Relaxed structures: WMo2ReSe8

In WMo2ReSe8, every Re atom was replaced by Ti or Sn. Each began in the structure of WMo2ReSe8, and the atoms and the lattice relaxed within its symmetry.

WMo2ReSe8 (P-6m2), unstable to distortion according to a learned potential, relaxed in PBE+D3(BJ) (GPAW):
{"group": "P-6m2", "cell": {"a": 3.27, "c": 25.356}, "sites": [["Mo", "2h", "1/3", "2/3", 0.2485], ["Re", "1e", "2/3", "1/3", 0], ["Se", "2h", "1/3", "2/3", 0.0661], ["Se", "2h", "1/3", "2/3", 0.4334], ["Se", "2i", "2/3", "1/3", 0.1823], ["Se", "2i", "2/3", "1/3", 0.3146], ["W", "1f", "2/3", "1/3", 0.5]]}
